Relaxed structures: BaN6

Films of BaN6 with (010) faces were cut to different thicknesses. Each has the bulk's composition, and bare surfaces. The in-plane lattice was held at the bulk's, and all atoms relaxed.

BaN6 (P21/m), relaxed in HSE06:
{"group": "P2_1/m", "cell": {"a": 5.477, "b": 4.402, "c": 9.704, "beta": 99.11}, "sites": [["Ba", "2e", 0.1733, 0.75, 0.2187], ["N", "2e", 0.1395, 0.75, 0.9029], ["N", "2e", 0.2245, 0.25, 0.4176], ["N", "2e", 0.256, 0.25, 0.5395], ["N", "2e", 0.2879, 0.25, 0.6611], ["N", "2e", 0.3484, 0.75, 0.8895], ["N", "2e", 0.4444, 0.25, 0.1214]]}

The (010) surface of BaN6 (P21/m), 4.3 Å film, relaxed in HSE06:
14
Lattice="9.7068 0.0177 0 -0.8768 5.4068 0 0 0 15.1684" pbc="T T F"
N 0.051 1.763 6.01
N -0.198 2.896 6.052
N -0.453 4.039 6.083
N 4.266 1.276 6.64
N 5.355 1.647 6.772
N 6.469 2.002 6.899
Ba 6.954 4.908 7.476
Ba 1.876 0.517 7.692
N 2.361 3.423 8.269
N 3.475 3.778 8.397
N 4.564 4.148 8.528
N 9.283 1.386 9.085
N 9.028 2.529 9.116
N 8.779 3.661 9.159

The (010) surface of BaN6 (P21/m), 4.3 Å film, relaxed in PBEsol:
14
Lattice="9.5404 -0.0002 0 -0.8716 5.3488 0 0 0 15.1684" pbc="T T F"
N -0.059 1.535 6.032
N -0.254 2.696 6.074
N -0.452 3.858 6.098
N 4.18 1.24 6.7
N 5.269 1.652 6.82
N 6.386 2.044 6.934
Ba 6.85 4.908 7.437
Ba 1.819 0.44 7.731
N 2.283 3.305 8.235
N 3.4 3.696 8.348
N 4.489 4.108 8.468
N 9.121 1.49 9.07
N 8.923 2.653 9.094
N 8.728 3.814 9.137

The (010) surface of BaN6 (P21/m), 4.3 Å film, relaxed in r2SCAN:
14
Lattice="9.6338 -0.006 0 -0.8833 5.3789 0 0 0 15.1684" pbc="T T F"
N -0.041 1.543 6.017
N -0.234 2.699 6.067
N -0.427 3.856 6.096
N 4.234 1.245 6.689
N 5.317 1.663 6.791
N 6.428 2.062 6.884
Ba 6.9 4.933 7.396
Ba 1.85 0.44 7.773
N 2.322 3.311 8.284
N 3.434 3.71 8.377
N 4.516 4.128 8.479
N 9.178 1.517 9.072
N 8.984 2.674 9.101
N 8.791 3.83 9.152

The (010) surface of BaN6 (P21/m), 6.5 Å film, relaxed in HSE06:
21
Lattice="9.7068 0.0177 0 -0.8768 5.4068 0 0 0 17.3368" pbc="T T F"
N 6.343 1.677 6.083
N 5.241 1.47 6.482
N -0.121 4.523 6.526
Ba 6.874 4.553 6.549
N 0.717 2.344 6.593
N 0.308 3.423 6.559
N 4.178 1.267 6.867
N 8.481 0.762 8.668
Ba 1.95 0.876 8.668
N 8.157 1.886 8.668
N 7.846 2.997 8.668
N 2.755 3.852 8.668
N 3.893 4.058 8.668
N 5.049 4.268 8.668
N 4.178 1.267 10.47
N 0.717 2.344 10.744
N 0.308 3.423 10.777
N -0.121 4.523 10.811
Ba 6.874 4.553 10.787
N 5.241 1.47 10.855
N 6.343 1.677 11.254

The (010) surface of BaN6 (P21/m), 6.5 Å film, relaxed in PBEsol:
21
Lattice="9.5404 -0.0002 0 -0.8716 5.3488 0 0 0 17.3368" pbc="T T F"
N 6.267 1.683 6.15
N -0.107 4.489 6.537
N 5.158 1.457 6.555
N 0.662 2.257 6.6
N 0.287 3.363 6.57
Ba 6.759 4.519 6.57
N 4.085 1.231 6.942
N 8.346 0.74 8.668
Ba 1.884 0.838 8.668
N 8.04 1.883 8.668
N 7.744 3.011 8.668
N 2.65 3.765 8.668
N 3.799 3.983 8.668
N 4.965 4.205 8.668
N 4.085 1.231 10.395
N 0.662 2.257 10.737
N 5.158 1.457 10.782
N 0.287 3.363 10.767
N -0.107 4.489 10.8
Ba 6.759 4.519 10.766
N 6.267 1.683 11.186

The (010) surface of BaN6 (P21/m), 6.5 Å film, relaxed in r2SCAN:
21
Lattice="9.6338 -0.006 0 -0.8833 5.3789 0 0 0 17.3368" pbc="T T F"
N 6.32 1.704 6.114
N 5.22 1.478 6.531
N 0.273 3.359 6.542
N -0.08 4.493 6.513
Ba 6.831 4.558 6.536
N 0.608 2.246 6.566
N 4.156 1.253 6.927
Ba 1.914 0.84 8.668
N 8.416 0.757 8.668
N 8.113 1.895 8.668
N 7.823 3.018 8.668
N 2.689 3.776 8.668
N 3.832 3.997 8.668
N 4.992 4.223 8.668
N 4.156 1.253 10.41
N 5.22 1.478 10.806
N 0.608 2.246 10.771
N 0.273 3.359 10.794
N -0.08 4.493 10.824
Ba 6.831 4.558 10.801
N 6.32 1.704 11.223

The (010) surface of BaN6 (P21/m), 10.8 Å film, relaxed in HSE06:
35
Lattice="9.7068 0.0177 0 -0.8768 5.4068 0 0 0 21.6735" pbc="T T F"
N 6.387 1.71 6.118
N 5.289 1.503 6.52
N 0.666 2.305 6.457
N 0.313 3.404 6.457
N -0.062 4.523 6.457
Ba 6.931 4.589 6.583
N 4.225 1.299 6.907
Ba 1.941 0.889 8.542
N 2.697 3.832 8.541
N 3.839 4.032 8.547
N 4.993 4.234 8.553
N 8.561 0.782 8.705
N 8.253 1.912 8.699
N 7.965 3.03 8.697
N 3.788 1.145 10.837
N 4.933 1.361 10.837
N 6.082 1.576 10.837
N 0.812 2.392 10.837
N 0.496 3.507 10.837
Ba 6.759 4.483 10.837
N 0.157 4.63 10.837
N 8.561 0.782 12.969
N 8.253 1.912 12.974
N 7.965 3.03 12.977
Ba 1.941 0.889 13.131
N 2.697 3.832 13.132
N 3.839 4.032 13.127
N 4.993 4.234 13.121
N 4.225 1.299 14.766
Ba 6.931 4.589 15.091
N 5.289 1.503 15.154
N 0.666 2.305 15.217
N 0.313 3.404 15.216
N -0.062 4.523 15.217
N 6.387 1.71 15.555

The (010) surface of BaN6 (P21/m), 10.8 Å film, relaxed in PBEsol:
35
Lattice="9.5404 -0.0002 0 -0.8716 5.3488 0 0 0 21.6735" pbc="T T F"
N 6.316 1.724 6.211
N 0.59 2.196 6.509
N 0.29 3.325 6.509
N -0.031 4.473 6.504
N 5.215 1.504 6.632
Ba 6.831 4.568 6.626
N 4.147 1.284 7.038
Ba 1.883 0.856 8.588
N 2.594 3.756 8.567
N 3.748 3.97 8.569
N 4.911 4.186 8.57
N 8.42 0.755 8.746
N 8.124 1.9 8.728
N 7.845 3.033 8.714
N 3.705 1.096 10.837
N 4.858 1.333 10.837
N 6.017 1.569 10.837
N 0.78 2.332 10.837
N 0.456 3.457 10.837
Ba 6.639 4.432 10.837
N 0.11 4.591 10.837
N 8.42 0.755 12.927
N 8.124 1.9 12.946
N 7.845 3.033 12.959
Ba 1.883 0.856 13.086
N 2.594 3.756 13.106
N 3.748 3.97 13.105
N 4.911 4.186 13.104
N 4.147 1.284 14.636
N 5.215 1.504 15.041
Ba 6.831 4.568 15.047
N 0.59 2.196 15.164
N 0.29 3.325 15.165
N -0.031 4.473 15.17
N 6.316 1.724 15.463

The (010) surface of BaN6 (P21/m), 10.8 Å film, relaxed in r2SCAN:
35
Lattice="9.6338 -0.006 0 -0.8833 5.3789 0 0 0 21.6735" pbc="T T F"
N 6.367 1.793 6.166
N 0.48 2.125 6.438
N 0.251 3.268 6.439
N 0.004 4.427 6.433
N 5.279 1.549 6.593
Ba 6.921 4.658 6.573
N 4.223 1.304 7.003
N 2.637 3.757 8.52
N 3.784 3.983 8.521
N 4.94 4.212 8.521
Ba 1.913 0.845 8.555
N 8.21 1.93 8.73
N 7.945 3.061 8.702
N 8.494 0.787 8.76
N 3.756 1.077 10.837
N 4.9 1.334 10.837
N 6.05 1.586 10.837
N 0.792 2.356 10.837
N 0.476 3.478 10.837
Ba 6.677 4.456 10.837
N 0.136 4.609 10.837
N 8.494 0.787 12.914
N 8.21 1.93 12.944
N 7.945 3.061 12.972
Ba 1.913 0.845 13.119
N 2.637 3.757 13.154
N 3.784 3.983 13.153
N 4.94 4.212 13.152
N 4.223 1.304 14.671
N 5.279 1.549 15.08
Ba 6.921 4.658 15.1
N 0.48 2.125 15.235
N 0.251 3.268 15.234
N 0.004 4.427 15.24
N 6.367 1.793 15.507
